Relaxed structures from a DFT study of Sb on As's site in As2Se3 (P21/c)

They can include metastable forms and reference structures, such as a clean host or a free molecule. Learned potentials proposed many of the starting structures, and made any amorphous part.

A periodic cell (As23SbSe36), relaxed in r2SCAN+rVV10:
60
Lattice="0 9.9959 0 0.1042 0 12.0943 12.9675 0 0.0064" pbc="T T T"
As 12.444 6.744 0.137
As 3.802 6.75 0.143
As 8.128 6.758 0.143
Se 0.128 8.798 1.171
Se 4.456 8.812 1.17
Se 8.789 8.817 1.168
Se 1.969 2.047 1.475
Se 6.23 2.027 1.477
Se 10.537 2.04 1.474
Se 2.287 5.908 1.86
Se 6.612 5.922 1.864
Se 10.926 5.913 1.858
As 1.698 8.034 2.847
As 6.021 8.046 2.85
As 10.345 8.037 2.851
As 0.51 2.99 3.196
As 4.812 3.042 3.19
As 9.106 3.071 3.164
Se 12.962 0.83 4.138
Se 4.237 0.923 4.196
Se 8.515 0.942 4.16
Se 0.298 7.021 4.575
Se 4.618 7.036 4.577
Se 8.919 7.033 4.564
Se 10.663 3.852 4.83
Se 2.051 3.805 4.878
Se 6.372 3.832 4.868
As 2.718 1.756 5.916
As 7.02 1.78 5.908
Sb 11.274 1.628 5.984
As 1.705 8.237 6.177
As 6.021 8.248 6.185
As 10.347 8.192 6.183
Se 11.015 6.144 7.234
Se 2.367 6.186 7.222
Se 6.688 6.194 7.223
Se 4.127 2.978 7.519
Se 8.442 2.99 7.509
Se 12.842 3.017 7.607
Se 0.188 9.074 7.897
Se 4.509 9.084 7.905
Se 8.858 9.071 7.903
As 3.924 6.963 8.904
As 8.246 6.959 8.908
As 12.567 6.952 8.904
As 2.722 1.973 9.244
As 7.044 1.963 9.239
As 11.423 2.003 9.299
Se 2.172 4.098 10.247
Se 6.467 4.087 10.232
Se 10.791 4.114 10.281
Se 2.509 7.966 10.623
Se 6.834 7.973 10.623
Se 11.16 7.974 10.62
Se 4.297 1.192 10.915
Se 8.607 1.198 10.918
Se 12.964 1.209 10.982
As 4.946 3.248 11.95
As 0.668 3.271 11.981
As 9.247 3.256 11.961

A periodic cell (As23SbSe36, charge -2), relaxed in r2SCAN+rVV10:
60
Lattice="0 9.9959 0 0.1042 0 12.0943 12.9675 0 0.0064" pbc="T T T"
As 3.72 6.762 0.127
As 7.951 6.761 0.069
As 12.362 6.796 0.107
Se 0.038 8.814 1.208
Se 4.333 8.793 1.226
Se 8.65 8.796 1.155
Se 2.077 1.976 1.493
Se 6.389 2.011 1.481
Se 10.616 2.019 1.465
Se 6.463 5.818 1.829
Se 2.174 5.891 1.821
Se 10.833 5.889 1.793
As 10.213 7.996 2.803
As 5.873 7.918 2.885
As 1.612 7.991 2.865
As 9.155 3.1 3.142
As 0.661 2.937 3.239
As 5.022 3.119 3.175
Se 13 0.802 4.155
Se 8.643 0.935 4.205
Se 4.615 0.814 4.449
Se 8.799 7.009 4.527
Se 4.469 6.942 4.597
Se 0.23 6.971 4.605
Se 6.589 3.892 4.75
Se 10.758 3.872 4.768
Se 2.254 3.688 4.881
As 7.131 1.729 5.928
As 2.942 1.628 5.958
Sb 11.284 1.651 5.983
As 5.906 8.293 6.132
As 10.143 8.307 6.127
As 1.68 8.192 6.17
Se 10.828 6.249 7.215
Se 2.306 6.149 7.257
Se 6.472 6.122 7.317
Se 4.257 2.99 7.539
Se 8.611 3.078 7.46
Se 12.906 3.046 7.567
Se 8.514 9.165 7.652
Se 0.152 9.086 7.867
Se 4.411 9.083 7.861
As 12.431 6.986 8.85
As 3.902 6.93 8.911
As 8.038 6.891 8.89
As 7.209 2.098 9.179
As 2.876 2.002 9.285
As 11.517 2.037 9.281
Se 6.624 4.198 10.231
Se 2.283 4.114 10.3
Se 10.929 4.125 10.311
Se 2.444 7.982 10.611
Se 6.684 7.996 10.596
Se 11.075 8.024 10.592
Se 8.737 1.22 10.842
Se 0.108 1.187 10.921
Se 4.459 1.21 10.916
As 0.781 3.205 12.004
As 9.346 3.243 11.96
As 5.136 3.252 12.003

A periodic cell (As23SbSe36), relaxed in r2SCAN+rVV10:
60
Lattice="0 9.9959 0 0.1042 0 12.0943 12.9675 0 0.0064" pbc="T T T"
As 3.811 6.746 0.146
As 12.438 6.743 0.147
As 8.127 6.756 0.147
Se 0.141 8.786 1.192
Se 4.46 8.806 1.178
Se 8.784 8.812 1.181
Se 6.228 2.034 1.476
Se 10.532 2.037 1.475
Se 1.998 2.06 1.47
Se 2.296 5.895 1.862
Se 6.613 5.915 1.867
Se 10.914 5.908 1.861
As 1.705 8.012 2.864
As 6.023 8.036 2.859
As 10.346 8.031 2.859
As 4.824 3.045 3.202
As 9.125 3.04 3.196
As 0.559 3.058 3.166
Se 12.925 0.928 4.14
Se 4.247 0.92 4.194
Se 8.553 0.917 4.196
Se 0.296 7.01 4.587
Se 4.62 7.018 4.581
Se 8.937 7.03 4.585
Se 10.716 3.824 4.839
Se 2.098 3.83 4.859
Se 6.391 3.813 4.884
As 2.725 1.768 5.904
As 7.046 1.755 5.913
As 11.417 1.775 5.854
As 1.712 8.222 6.183
As 6.02 8.24 6.188
As 10.345 8.239 6.191
Se 2.368 6.175 7.237
Se 6.692 6.191 7.232
Se 11.001 6.185 7.233
Se 12.815 2.985 7.448
Se 4.135 2.973 7.513
Se 8.451 2.98 7.528
Se 0.204 9.072 7.905
Se 4.508 9.08 7.906
Se 8.825 9.087 7.902
As 3.93 6.96 8.911
As 8.248 6.968 8.914
As 12.56 6.958 8.913
Sb 11.26 1.784 9.204
As 2.728 1.956 9.232
As 7.012 1.98 9.239
Se 2.15 4.079 10.22
Se 6.449 4.1 10.237
Se 10.727 4.098 10.281
Se 2.514 7.962 10.629
Se 6.831 7.976 10.63
Se 11.157 7.985 10.631
Se 4.298 1.19 10.915
Se 13.027 1.126 11.002
Se 8.54 1.206 10.963
As 0.653 3.226 11.952
As 4.932 3.25 11.957
As 9.218 3.275 11.99

A periodic cell (As23SbSe36, charge +2), relaxed in r2SCAN+rVV10:
60
Lattice="0 9.9959 0 0.1042 0 12.0943 12.9675 0 0.0064" pbc="T T T"
As 0.908 3.708 0.076
As 12.455 6.824 0.087
As 3.84 6.872 0.098
As 8.139 6.703 0.155
Se 0.071 8.901 1.099
Se 8.787 8.752 1.188
Se 4.535 8.877 1.194
Se 2.113 2.144 1.467
Se 6.263 2.074 1.538
Se 10.4 1.968 1.587
Se 6.577 5.874 1.845
Se 11.001 5.893 1.809
Se 2.317 6.047 1.824
As 10.369 7.974 2.843
As 1.663 8.168 2.789
As 6.042 7.994 2.867
As 0.596 3.066 3.191
As 8.969 3.043 3.25
As 4.887 3.107 3.294
Se 0.054 0.881 4.015
Se 8.423 0.857 4.159
Se 4.309 0.96 4.259
Se 8.98 6.9 4.546
Se 0.326 7.067 4.518
Se 4.586 6.996 4.559
Se 10.664 3.726 4.824
Se 2.063 3.842 4.926
Se 6.464 3.787 5.012
As 11.361 1.6 5.626
As 7.012 1.627 5.928
As 2.724 1.766 5.939
As 10.408 8.067 6.138
As 6.019 8.191 6.147
As 1.69 8.274 6.162
Se 11.053 6.051 7.243
Se 2.34 6.237 7.222
Se 6.657 6.16 7.254
Se 12.588 2.711 7.392
Se 8.576 2.878 7.613
Se 4.112 2.99 7.554
Se 8.807 8.995 7.78
Se 0.147 9.07 7.912
Se 4.541 9.118 7.856
Sb 10.732 1.477 8.787
As 8.246 6.916 8.906
As 12.586 6.932 8.899
As 3.913 7.037 8.888
As 6.914 1.933 9.295
As 2.766 2.049 9.341
Se 6.559 4.114 10.24
Se 2.352 4.25 10.251
Se 11.034 3.633 10.462
Se 6.856 7.923 10.617
Se 11.114 7.952 10.573
Se 2.532 8.096 10.603
Se 4.417 1.253 10.948
Se 8.468 1.045 10.956
Se 12.566 1.954 11.147
As 5.018 3.34 11.992
As 9.114 3.07 12.088

A periodic cell (As23SbSe36, charge -2), relaxed in r2SCAN+rVV10:
60
Lattice="0 9.9959 0 0.1042 0 12.0943 12.9675 0 0.0064" pbc="T T T"
As 3.729 6.766 0.146
As 7.936 6.752 0.088
As 12.362 6.792 0.128
Se 0.052 8.807 1.23
Se 8.64 8.788 1.174
Se 4.342 8.791 1.252
Se 2.07 2.009 1.488
Se 6.376 2.023 1.494
Se 10.605 2.025 1.473
Se 2.18 5.877 1.831
Se 10.833 5.887 1.811
Se 6.457 5.805 1.863
As 10.211 7.995 2.815
As 5.883 7.909 2.913
As 1.623 7.974 2.879
As 0.688 3.022 3.209
As 5.039 3.129 3.213
As 9.147 3.073 3.174
Se 8.649 0.913 4.226
Se 12.964 0.913 4.157
Se 4.601 0.843 4.422
Se 4.477 6.942 4.626
Se 0.234 6.967 4.618
Se 8.823 7.007 4.554
Se 10.769 3.84 4.805
Se 6.62 3.883 4.785
Se 2.278 3.727 4.866
As 11.437 1.79 5.841
As 2.933 1.653 5.94
As 7.164 1.697 5.957
As 10.138 8.364 6.143
As 1.685 8.185 6.179
As 5.932 8.287 6.159
Se 10.806 6.29 7.229
Se 6.503 6.125 7.346
Se 2.317 6.153 7.278
Se 12.866 2.997 7.408
Se 4.244 2.991 7.539
Se 8.611 3.062 7.506
Se 8.482 9.202 7.65
Se 0.16 9.074 7.874
Se 4.423 9.085 7.878
As 3.911 6.936 8.933
As 8.059 6.899 8.928
As 12.422 6.982 8.864
Sb 11.31 1.803 9.168
As 7.154 2.115 9.198
As 2.85 1.989 9.269
Se 2.217 4.093 10.264
Se 10.861 4.107 10.303
Se 6.589 4.214 10.258
Se 2.456 7.984 10.632
Se 6.678 7.998 10.617
Se 11.066 8.015 10.613
Se 0.142 1.109 10.945
Se 4.429 1.221 10.924
Se 8.657 1.237 10.899
As 0.718 3.171 11.969
As 5.107 3.259 12.019
As 9.323 3.274 11.994

A periodic cell (As23SbSe36, charge +1, atomic moments summing to 0.5 μB), relaxed in r2SCAN+rVV10:
60
Lattice="0 9.9959 0 0.1042 0 12.0943 12.9675 0 0.0064" pbc="T T T"
As 0.874 3.664 0.068
As 3.788 6.84 0.138
As 12.475 6.808 0.129
As 8.132 6.687 0.182
Se 0.05 8.928 1.092
Se 8.787 8.757 1.183
Se 4.518 8.867 1.178
Se 2.104 2.094 1.435
Se 6.269 2.055 1.514
Se 10.445 1.978 1.556
Se 6.573 5.888 1.886
Se 11.013 5.908 1.86
Se 2.249 6.092 1.87
As 1.65 8.256 2.8
As 6.025 8.024 2.868
As 10.362 8.001 2.858
As 0.613 3.011 3.16
As 9.012 3.031 3.232
As 4.867 3.074 3.248
Se 0.082 0.848 4.024
Se 8.469 0.879 4.213
Se 4.289 0.95 4.242
Se 0.319 7.125 4.534
Se 8.964 6.931 4.563
Se 4.565 7.048 4.566
Se 10.689 3.756 4.807
Se 2.094 3.837 4.877
Se 6.432 3.805 4.949
As 11.389 1.645 5.672
As 2.722 1.775 5.928
As 7.024 1.711 5.956
As 10.371 8.086 6.183
As 6.016 8.21 6.172
As 1.684 8.304 6.178
Se 6.591 6.141 7.239
Se 11.065 6.055 7.24
Se 2.336 6.257 7.215
Se 12.701 2.722 7.388
Se 4.108 3.001 7.548
Se 8.502 2.937 7.592
Se 8.798 8.929 7.865
Se 4.535 9.126 7.887
Se 0.161 9.065 7.985
Sb 10.94 1.291 8.681
As 8.192 6.826 8.907
As 12.568 6.906 8.932
As 3.906 7.035 8.903
As 2.748 2.043 9.322
As 6.955 1.974 9.27
Se 6.524 4.118 10.259
Se 2.329 4.235 10.264
Se 11.063 3.67 10.421
Se 6.85 7.883 10.636
Se 11.098 7.9 10.604
Se 2.512 8.075 10.617
Se 8.528 1.079 10.91
Se 4.376 1.246 10.938
Se 12.532 1.918 11.013
As 9.196 3.099 12.021
As 4.994 3.311 12.001

A periodic cell (As23SbSe36, charge -2), relaxed in r2SCAN+rVV10:
60
Lattice="0 9.9959 0 0.1042 0 12.0943 12.9675 0 0.0064" pbc="T T T"
As 3.757 6.657 0.167
As 12.489 6.749 0.162
As 8.177 6.792 0.157
Se 0.151 8.843 1.144
Se 4.423 8.774 1.129
Se 8.838 8.883 1.134
Se 2.262 2.001 1.322
Se 6.181 1.974 1.471
Se 10.532 2.242 1.536
Se 2.233 5.861 1.824
Se 6.67 5.976 1.89
Se 10.961 6 1.916
As 6.01 8.116 2.812
As 10.42 8.185 2.836
As 1.675 8.139 2.877
As 8.908 3.198 3.138
As 4.702 2.975 3.152
As 0.221 2.569 3.652
Se 0.41 0.271 4.243
Se 4.292 0.847 4.201
Se 8.51 1.039 4.157
Se 0.329 6.965 4.575
Se 4.646 7.095 4.566
Se 8.915 7.362 4.57
Se 6.28 3.843 4.825
Se 2.048 3.663 4.867
Se 10.16 4.242 4.88
Sb 11.487 2.108 5.709
As 2.8 1.692 5.946
As 7.025 1.848 5.92
As 1.722 8.186 6.194
As 6.037 8.301 6.197
As 10.416 8.359 6.235
Se 2.4 6.107 7.21
Se 6.737 6.228 7.183
Se 11.001 6.228 7.211
Se 4.247 2.973 7.468
Se 8.423 3.105 7.476
Se 12.907 3.226 7.612
Se 0.234 9.05 7.927
Se 4.494 9.059 7.922
Se 8.871 9.137 7.958
As 3.932 6.906 8.898
As 12.584 6.929 8.913
As 8.281 6.98 8.896
As 2.835 1.966 9.191
As 7.055 2.052 9.242
As 11.481 2.138 9.259
Se 2.387 4.086 10.236
Se 6.449 4.112 10.283
Se 10.808 4.207 10.311
Se 2.502 7.893 10.604
Se 6.862 7.968 10.626
Se 11.203 7.985 10.625
Se 4.468 1.091 10.749
Se 8.689 1.266 10.881
Se 13.025 1.329 10.926
As 9.226 3.327 11.945
As 4.789 3.109 11.973
As 0.922 3.281 12.088

A periodic cell (As47SbSe72), relaxed in r2SCAN+rVV10:
120
Lattice="0.1042 9.9959 12.0943 -0.1042 9.9959 -12.0943 -12.9675 9.9959 -0.0064" pbc="T T T"
Se -2.529 12.017 -10.64
Se -6.449 15.904 -10.243
As -11.363 18.012 -9.26
As -3.952 13.047 -8.938
Se -0.107 10.815 -7.982
Se -4.536 10.919 -7.935
Se -12.758 16.996 -7.526
Se -8.44 17.014 -7.523
Se -2.388 13.83 -7.279
Se -6.678 13.81 -7.231
As -6.032 11.758 -6.187
As -10.348 21.733 -6.181
Sb -1.787 11.606 -6.121
As -2.724 8.188 -5.921
As -11.361 18.228 -5.928
As -7.046 18.242 -5.919
Se -2.06 6.152 -4.857
Se -10.713 16.179 -4.873
Se -6.392 16.19 -4.874
Se -2.072 16.173 -4.884
Se -8.938 12.968 -4.581
Se -4.624 12.983 -4.586
Se -8.953 22.967 -4.58
Se -0.258 13.024 -4.492
Se -4.224 9.062 -4.202
Se -12.877 19.074 -4.204
Se -8.562 19.079 -4.197
Se -4.23 19.077 -4.195
As -4.827 6.953 -3.197
As -0.496 6.962 -3.193
As -0.504 16.949 -3.208
As -9.143 16.961 -3.2
As -4.819 16.96 -3.201
As -10.343 11.957 -2.857
As -6.037 21.957 -2.856
As -6.02 11.96 -2.849
As -1.665 12.006 -2.79
As -10.353 21.965 -2.845
Se -2.295 4.081 -1.863
Se -10.931 14.08 -1.873
Se -6.606 14.079 -1.857
Se -2.285 14.112 -1.802
Se -10.909 24.084 -1.832
Se -6.228 7.972 -1.475
Se -1.903 7.978 -1.473
Se -10.55 17.967 -1.473
Se -6.224 17.968 -1.474
Se -1.903 17.964 -1.479
Se -0.129 1.191 -1.174
Se -8.769 11.184 -1.187
Se -4.455 11.188 -1.176
Se -8.777 21.177 -1.179
Se -4.468 21.178 -1.184
Se -0.109 11.194 -1.13
As -3.816 3.243 -0.149
As -12.438 13.244 -0.144
As -8.126 13.238 -0.138
As -3.813 13.238 -0.113
As -12.414 23.242 -0.105
As -8.13 23.232 -0.139
As -4.831 6.748 0.13
As -0.512 6.746 0.132
As -9.154 16.737 0.127
As -4.828 16.739 0.127
As -0.509 16.728 0.119
As -9.153 26.737 0.123
Se -8.509 8.801 1.169
Se -4.18 8.805 1.168
Se -12.818 18.791 1.174
Se -8.501 18.789 1.172
Se -4.171 18.791 1.173
Se -12.836 28.776 1.163
Se -11.025 12.024 1.438
Se -6.736 12.01 1.469
Se -2.414 12.009 1.481
Se -11.026 21.999 1.492
Se -6.737 22.002 1.468
Se -10.666 15.893 1.848
Se -6.342 15.897 1.847
Se -2.022 15.886 1.844
Se -10.666 25.888 1.842
Se -2.026 5.91 1.852
As -6.935 8.029 2.841
As -2.613 8.032 2.846
As -11.251 18.01 2.847
As -6.931 18.014 2.845
As -2.605 18.003 2.843
As -12.461 12.977 3.179
As -8.143 13.018 3.197
As -3.817 13.018 3.206
As -12.45 23.008 3.202
As -8.143 23.017 3.19
Se -8.725 10.899 4.192
Se -4.405 10.901 4.198
Se -0.073 10.894 4.201
Se -8.719 20.899 4.195
Se -4.029 7.037 4.57
Se -12.661 17.002 4.57
Se -8.335 17.003 4.571
Se -4.019 16.981 4.563
Se -10.909 13.78 4.861
Se -6.57 13.793 4.869
Se -2.24 13.792 4.873
Se -10.888 23.791 4.878
As -5.921 11.74 5.917
As -1.591 11.738 5.918
As -10.234 21.736 5.917
As -2.617 8.238 6.174
As -11.262 18.229 6.169
As -6.939 18.229 6.173
Se -10.608 16.176 7.215
Se -6.29 16.176 7.22
Se -4.52 12.967 7.515
Se -0.19 12.96 7.52
Se -12.775 19.069 7.89
Se -8.452 19.073 7.892
As -9.042 16.955 8.89
As -1.597 11.955 9.247
Se -6.514 14.082 10.233
Se -10.449 17.965 10.615

A periodic cell (As47SbSe72, charge -2), relaxed in r2SCAN+rVV10:
120
Lattice="0.1042 9.9959 12.0943 -0.1042 9.9959 -12.0943 -12.9675 9.9959 -0.0064" pbc="T T T"
Se -2.557 12.135 -10.577
Se -6.449 15.952 -10.234
As -11.388 18.107 -9.25
As -4.169 13.109 -8.962
As -12.853 22.554 -8.451
Se -4.596 10.945 -7.944
Se -12.651 20.244 -7.922
Se -12.723 16.947 -7.533
Se -8.465 17.058 -7.534
Se -6.778 13.793 -7.271
Se -2.918 14.178 -7.254
Sb -1.597 12.044 -6.4
As -6.058 11.769 -6.183
As -10.326 21.69 -6.125
As -2.665 8.262 -5.919
As -11.36 18.199 -5.917
As -7.078 18.281 -5.915
Se -2.076 6.196 -4.852
Se -10.733 16.13 -4.853
Se -6.391 16.213 -4.911
Se -2.113 16.242 -4.918
Se -8.929 12.952 -4.648
Se -4.682 13.049 -4.619
Se -8.926 22.977 -4.552
Se -0.245 13.217 -4.48
Se -4.211 9.119 -4.22
Se -12.886 19.061 -4.205
Se -8.593 19.056 -4.168
Se -4.257 19.122 -4.158
As -4.793 7.006 -3.204
As -0.495 6.96 -3.182
As -9.151 16.908 -3.199
As -4.836 16.971 -3.213
As -0.517 16.962 -3.237
As -10.317 11.946 -2.891
As -6.067 12.018 -2.862
As -1.709 12.104 -2.895
As -10.371 21.982 -2.859
As -6.031 21.974 -2.845
Se -10.835 14.078 -1.913
Se -2.288 4.123 -1.834
Se -6.648 14.092 -1.823
Se -2.337 14.164 -1.801
Se -10.899 24.088 -1.807
Se -6.23 7.988 -1.486
Se -1.908 7.992 -1.471
Se -10.553 17.907 -1.461
Se -6.236 17.968 -1.472
Se -1.884 17.973 -1.494
Se -8.667 11.103 -1.334
Se -4.452 11.216 -1.221
Se -0.179 11.229 -1.21
Se -8.818 21.157 -1.189
Se -4.453 21.217 -1.173
Se -0.073 1.248 -1.146
As -3.817 3.289 -0.135
As -8.291 13.126 -0.126
As -3.875 13.258 -0.133
As -12.452 23.241 -0.125
As -8.176 23.206 -0.137
As -12.231 13.245 -0.02
As -0.544 6.749 0.143
As -4.834 6.784 0.134
As -0.461 16.723 0.099
As -4.812 16.752 0.117
As -9.213 26.686 0.12
As -9.171 16.673 0.151
Se -8.579 8.794 1.134
Se -4.183 8.863 1.131
Se -12.78 18.805 1.139
Se -8.505 18.746 1.157
Se -4.149 18.804 1.165
Se -12.868 28.787 1.161
Se -10.751 12.061 1.332
Se -6.786 21.95 1.444
Se -6.803 12.008 1.484
Se -2.45 12.044 1.47
Se -11.098 21.953 1.468
Se -6.314 15.892 1.842
Se -2.008 15.895 1.821
Se -10.733 25.831 1.755
Se -2.031 5.978 1.902
Se -10.69 15.86 1.878
As -6.998 8.089 2.805
As -2.613 8.145 2.824
As -11.251 18.005 2.834
As -6.914 18.008 2.829
As -2.554 18.023 2.826
As -8.215 22.962 3.15
As -8.208 13.013 3.219
As -3.829 13.07 3.205
As -12.475 23.011 3.183
Se -8.679 10.887 4.243
Se -0.122 10.916 4.211
Se -4.405 10.954 4.2
Se -8.772 20.847 4.164
Se -4.102 7.29 4.553
Se -12.689 17.025 4.556
Se -8.313 17 4.562
Se -3.974 17.041 4.567
Se -10.887 23.783 4.839
Se -10.962 13.67 4.891
Se -6.587 13.825 4.864
Se -2.243 13.845 4.871
As -5.933 11.787 5.919
As -1.606 11.799 5.944
As -10.254 21.727 5.894
As -11.268 18.234 6.147
As -2.638 8.349 6.193
As -6.922 18.235 6.164
Se -10.602 16.171 7.168
Se -6.246 16.194 7.217
Se -4.526 13 7.534
Se -0.177 13.003 7.53
Se -12.749 19.084 7.886
Se -8.455 19.062 7.872
As -9.058 16.943 8.868
As -1.543 11.993 9.302
Se -6.558 14.083 10.248
Se -10.481 17.931 10.578

A periodic cell (As23SbSe36, charge -2), relaxed in r2SCAN+rVV10:
60
Lattice="0 9.9959 0 0.1042 0 12.0943 12.9675 0 0.0064" pbc="T T T"
As 12.331 6.744 0.078
As 3.753 6.808 0.124
As 8.063 6.76 0.123
Se 0.039 8.782 1.159
Se 4.396 8.844 1.202
Se 8.725 8.79 1.201
Se 2.014 2.009 1.475
Se 6.325 1.995 1.497
Se 10.66 2.005 1.484
Se 10.825 5.805 1.813
Se 2.237 5.892 1.814
Se 6.527 5.908 1.837
As 1.612 8.004 2.81
As 10.251 7.91 2.866
As 5.974 8.021 2.859
As 9.27 3.149 3.138
As 0.521 2.986 3.18
As 4.956 3.025 3.238
Se 12.988 0.811 4.12
Se 4.308 0.911 4.228
Se 8.791 0.791 4.419
Se 0.238 6.987 4.553
Se 4.589 7.013 4.598
Se 8.813 6.963 4.573
Se 10.834 3.901 4.722
Se 2.098 3.789 4.846
Se 6.561 3.752 4.863
As 2.769 1.763 5.926
Sb 11.284 1.581 5.977
As 7.193 1.66 5.961
As 1.587 8.302 6.143
As 10.235 8.26 6.133
As 6.051 8.219 6.175
Se 2.293 6.25 7.205
Se 10.805 6.088 7.32
Se 6.641 6.155 7.269
Se 4.197 2.999 7.502
Se 8.55 2.997 7.537
Se 12.953 3.055 7.548
Se 8.746 9.075 7.827
Se 12.955 9.084 7.759
Se 4.516 9.096 7.872
As 12.404 6.842 8.876
As 8.239 6.902 8.923
As 3.861 7.003 8.874
As 2.796 1.999 9.239
As 11.534 2.094 9.234
As 7.162 2.008 9.28
Se 2.274 4.108 10.282
Se 6.549 4.119 10.282
Se 10.926 4.19 10.261
Se 2.453 8.014 10.598
Se 6.802 7.992 10.617
Se 11.073 7.977 10.585
Se 0.093 1.212 10.896
Se 4.38 1.183 10.897
Se 8.73 1.224 10.919
As 0.732 3.238 11.977
As 5.032 3.209 11.983
As 9.424 3.26 12.015

A periodic cell (As23SbSe36, charge -2), relaxed in r2SCAN+rVV10:
60
Lattice="0 9.9959 0 0.1042 0 12.0943 12.9675 0 0.0064" pbc="T T T"
As 12.287 6.722 0.073
As 3.72 6.806 0.089
As 8.073 6.778 0.131
Se 12.97 8.773 1.142
Se 4.376 8.837 1.171
Se 8.688 8.812 1.215
Se 2.043 2.027 1.441
Se 6.331 1.993 1.462
Se 10.691 1.994 1.472
Se 2.215 5.899 1.787
Se 6.517 5.902 1.817
Se 10.795 5.837 1.851
As 1.576 8.01 2.787
As 5.951 8.016 2.828
As 10.234 7.95 2.888
As 0.55 3.048 3.143
As 4.938 3.015 3.189
As 9.354 3.113 3.169
Se 0.108 0.845 4.096
Se 4.286 0.923 4.188
Se 8.781 0.876 4.303
Se 0.197 7.018 4.525
Se 4.557 7.017 4.572
Se 8.827 6.987 4.603
Se 10.94 3.917 4.718
Se 2.132 3.847 4.801
Se 6.527 3.766 4.843
As 7.202 1.714 5.916
As 2.745 1.798 5.884
Sb 11.427 1.562 5.995
As 1.522 8.375 6.116
As 5.982 8.242 6.157
As 10.324 8.242 6.162
Se 6.622 6.2 7.235
Se 2.192 6.281 7.198
Se 10.861 6.099 7.324
Se 4.207 3.009 7.457
Se 8.55 3.021 7.503
Se 12.99 3.099 7.545
Se 12.866 9.205 7.637
Se 4.452 9.103 7.854
Se 8.796 9.071 7.862
As 3.781 6.995 8.838
As 12.43 6.782 8.931
As 8.219 6.95 8.9
As 2.817 1.998 9.192
As 7.179 1.986 9.244
As 11.562 2.148 9.239
Se 2.317 4.109 10.244
Se 6.572 4.096 10.24
Se 10.944 4.229 10.293
Se 2.408 8.017 10.582
Se 6.789 7.992 10.607
Se 11.054 7.954 10.583
Se 4.408 1.178 10.849
Se 0.112 1.237 10.879
Se 8.749 1.191 10.881
As 5.041 3.207 11.936
As 9.422 3.219 11.992
As 0.777 3.263 11.955

A periodic cell (As23SbSe36, charge -2), relaxed in r2SCAN+rVV10:
60
Lattice="0 9.9959 0 0.1042 0 12.0943 12.9675 0 0.0064" pbc="T T T"
As 7.929 6.747 0.091
As 12.352 6.794 0.12
As 3.72 6.772 0.162
Se 0.029 8.814 1.217
Se 8.634 8.788 1.165
Se 4.329 8.802 1.257
Se 2.075 1.99 1.503
Se 6.395 2.007 1.496
Se 10.629 2.029 1.479
Se 2.167 5.89 1.846
Se 10.831 5.888 1.809
Se 6.447 5.826 1.877
As 10.197 7.996 2.813
As 5.871 7.932 2.923
As 1.605 7.997 2.876
As 0.641 2.954 3.236
As 5.045 3.113 3.21
As 9.174 3.124 3.156
Se 0.036 0.819 4.154
Se 8.682 0.94 4.23
Se 4.565 0.87 4.396
Se 8.787 7.016 4.538
Se 0.216 6.986 4.618
Se 4.472 6.958 4.636
Se 6.625 3.899 4.771
Se 10.769 3.9 4.782
Se 2.224 3.714 4.889
As 2.926 1.668 5.959
As 7.186 1.73 5.953
Sb 11.283 1.664 5.993
As 10.111 8.343 6.133
As 1.661 8.215 6.182
As 5.945 8.289 6.172
Se 10.784 6.275 7.243
Se 6.511 6.146 7.342
Se 2.295 6.178 7.271
Se 4.263 3.003 7.54
Se 8.615 3.092 7.487
Se 12.914 3.059 7.574
Se 8.48 9.228 7.621
Se 0.127 9.082 7.88
Se 4.435 9.094 7.895
As 8.069 6.889 8.941
As 3.887 6.955 8.93
As 12.399 6.982 8.867
As 7.215 2.1 9.208
As 2.883 2.005 9.284
As 11.536 2.039 9.287
Se 2.289 4.112 10.303
Se 10.943 4.13 10.311
Se 6.629 4.196 10.269
Se 2.441 7.986 10.639
Se 6.674 7.988 10.621
Se 11.058 8.028 10.618
Se 0.125 1.19 10.927
Se 4.46 1.197 10.919
Se 8.746 1.227 10.863
As 0.78 3.215 12.009
As 5.128 3.235 12.011
As 9.37 3.251 11.972

A periodic cell (As23SbSe36), relaxed in HSE06:
60
Lattice="0 9.9959 0 0.1042 0 12.0943 12.9675 0 0.0064" pbc="T T T"
As 12.441 6.749 0.143
As 3.8 6.756 0.146
As 8.125 6.763 0.148
Se 0.12 8.789 1.173
Se 4.446 8.802 1.174
Se 8.781 8.807 1.172
Se 1.951 2.068 1.483
Se 6.21 2.054 1.483
Se 10.515 2.066 1.48
Se 2.28 5.944 1.849
Se 10.917 5.947 1.849
Se 6.602 5.957 1.853
As 1.688 8.045 2.841
As 10.338 8.049 2.845
As 6.012 8.06 2.843
As 0.512 3.002 3.202
As 4.815 3.055 3.2
As 9.108 3.08 3.174
Se 12.97 0.853 4.13
Se 4.246 0.951 4.202
Se 8.532 0.968 4.173
Se 0.316 7.043 4.574
Se 4.636 7.063 4.575
Se 8.936 7.059 4.563
Se 10.667 3.843 4.827
Se 2.048 3.795 4.879
Se 6.374 3.826 4.867
As 2.724 1.763 5.908
As 7.028 1.788 5.898
Sb 11.293 1.639 5.964
As 1.701 8.229 6.189
As 6.019 8.242 6.197
As 10.343 8.191 6.19
Se 2.362 6.189 7.222
Se 6.679 6.197 7.223
Se 11.008 6.155 7.231
Se 4.111 2.952 7.524
Se 8.427 2.963 7.515
Se 12.816 2.986 7.616
Se 0.178 9.049 7.892
Se 8.85 9.041 7.898
Se 4.502 9.057 7.901
As 8.238 6.948 8.895
As 12.561 6.942 8.891
As 3.918 6.952 8.892
As 7.053 1.953 9.25
As 2.732 1.961 9.256
As 11.427 1.99 9.317
Se 6.473 4.058 10.239
Se 2.184 4.069 10.258
Se 10.801 4.084 10.292
Se 2.527 7.943 10.615
Se 6.853 7.949 10.616
Se 11.177 7.949 10.613
Se 4.306 1.198 10.915
Se 8.617 1.202 10.914
Se 12.973 1.217 10.982
As 4.948 3.244 11.943
As 9.25 3.249 11.951
As 0.674 3.265 11.975
